Relaxed structures: InSbSeTe2

Hydrostatic pressure was applied to InSbSeTe2. The atoms and the lattice relaxed at each pressure.

InSbSeTe2 (R3m), relaxed in LDA (Quantum ESPRESSO):
{"group": "R3m", "cell": {"a": 4.15, "c": 28.195}, "sites": [["In", "3a", 0, 0, 0.8973], ["Sb", "3a", 0, 0, 0.1086], ["Se", "3a", 0, 0, 0.5061], ["Te", "3a", 0, 0, 0.2855], ["Te", "3a", 0, 0, 0.7146]]}

InSbSeTe2 (R3m), at 2 GPa, relaxed in r2SCAN+D3(BJ) (VASP):
{"group": "R3m", "cell": {"a": 4.141, "c": 28.801}, "sites": [["In", "3a", 0, 0, 0.8969], ["Sb", "3a", 0, 0, 0.1092], ["Se", "3a", 0, 0, 0.5059], ["Te", "3a", 0, 0, 0.2839], ["Te", "3a", 0, 0, 0.7163]]}

InSbSeTe2 (R3m), at 2 GPa, relaxed in rev-vdW-DF2 (VASP):
{"group": "R3m", "cell": {"a": 4.176, "c": 28.437}, "sites": [["In", "3a", 0, 0, 0.8976], ["Sb", "3a", 0, 0, 0.1083], ["Se", "3a", 0, 0, 0.506], ["Te", "3a", 0, 0, 0.2863], ["Te", "3a", 0, 0, 0.7139]]}

InSbSeTe2 (R3m), at 2 GPa, relaxed in LDA (Quantum ESPRESSO):
{"group": "R3m", "cell": {"a": 4.112, "c": 27.593}, "sites": [["In", "3a", 0, 0, 0.8976], ["Sb", "3a", 0, 0, 0.1079], ["Se", "3a", 0, 0, 0.5065], ["Te", "3a", 0, 0, 0.2875], ["Te", "3a", 0, 0, 0.7125]]}

InSbSeTe2 (R3m), at 4 GPa, relaxed in r2SCAN+D3(BJ) (VASP):
{"group": "R3m", "cell": {"a": 4.103, "c": 28.212}, "sites": [["In", "3a", 0, 0, 0.1028], ["Sb", "3a", 0, 0, 0.8916], ["Se", "3a", 0, 0, 0.4938], ["Te", "3a", 0, 0, 0.2856], ["Te", "3a", 0, 0, 0.7142]]}

InSbSeTe2 (R3m), at 4 GPa, relaxed in rev-vdW-DF2 (VASP):
{"group": "R3m", "cell": {"a": 4.135, "c": 27.95}, "sites": [["In", "3a", 0, 0, 0.8977], ["Sb", "3a", 0, 0, 0.1078], ["Se", "3a", 0, 0, 0.5064], ["Te", "3a", 0, 0, 0.2878], ["Te", "3a", 0, 0, 0.7124]]}

InSbSeTe2 (R3m), at 4 GPa, relaxed in LDA (Quantum ESPRESSO):
{"group": "R3m", "cell": {"a": 4.077, "c": 27.21}, "sites": [["In", "3a", 0, 0, 0.8976], ["Sb", "3a", 0, 0, 0.1076], ["Se", "3a", 0, 0, 0.5068], ["Te", "3a", 0, 0, 0.2887], ["Te", "3a", 0, 0, 0.7114]]}

InSbSeTe2 (R3m), at 6 GPa, relaxed in r2SCAN+D3(BJ) (VASP):
{"group": "R3m", "cell": {"a": 4.071, "c": 27.771}, "sites": [["In", "3a", 0, 0, 0.1026], ["Sb", "3a", 0, 0, 0.892], ["Se", "3a", 0, 0, 0.4935], ["Te", "3a", 0, 0, 0.2869], ["Te", "3a", 0, 0, 0.7128]]}

InSbSeTe2 (R3m), at 6 GPa, relaxed in rev-vdW-DF2 (VASP):
{"group": "R3m", "cell": {"a": 4.098, "c": 27.607}, "sites": [["In", "3a", 0, 0, 0.1023], ["Sb", "3a", 0, 0, 0.8924], ["Se", "3a", 0, 0, 0.4934], ["Te", "3a", 0, 0, 0.2886], ["Te", "3a", 0, 0, 0.7112]]}

InSbSeTe2 (R3m), at 6 GPa, relaxed in LDA (Quantum ESPRESSO):
{"group": "R3m", "cell": {"a": 4.034, "c": 27.01}, "sites": [["In", "3a", 0, 0, 0.1024], ["Sb", "3a", 0, 0, 0.8926], ["Se", "3a", 0, 0, 0.4931], ["Te", "3a", 0, 0, 0.2897], ["Te", "3a", 0, 0, 0.7101]]}

InSbSeTe2 (R3m), at 8 GPa, relaxed in r2SCAN+D3(BJ) (VASP):
{"group": "R3m", "cell": {"a": 4.037, "c": 27.483}, "sites": [["In", "3a", 0, 0, 0.8974], ["Sb", "3a", 0, 0, 0.1077], ["Se", "3a", 0, 0, 0.5067], ["Te", "3a", 0, 0, 0.2883], ["Te", "3a", 0, 0, 0.712]]}

InSbSeTe2 (R3m), at 8 GPa, relaxed in rev-vdW-DF2 (VASP):
{"group": "R3m", "cell": {"a": 4.058, "c": 27.4}, "sites": [["In", "3a", 0, 0, 0.1023], ["Sb", "3a", 0, 0, 0.8926], ["Se", "3a", 0, 0, 0.4933], ["Te", "3a", 0, 0, 0.2894], ["Te", "3a", 0, 0, 0.7104]]}

InSbSeTe2 (R3m), at 8 GPa, relaxed in LDA (Quantum ESPRESSO):
{"group": "R3m", "cell": {"a": 3.999, "c": 26.845}, "sites": [["In", "3a", 0, 0, 0.1024], ["Sb", "3a", 0, 0, 0.8927], ["Se", "3a", 0, 0, 0.4931], ["Te", "3a", 0, 0, 0.2903], ["Te", "3a", 0, 0, 0.7094]]}
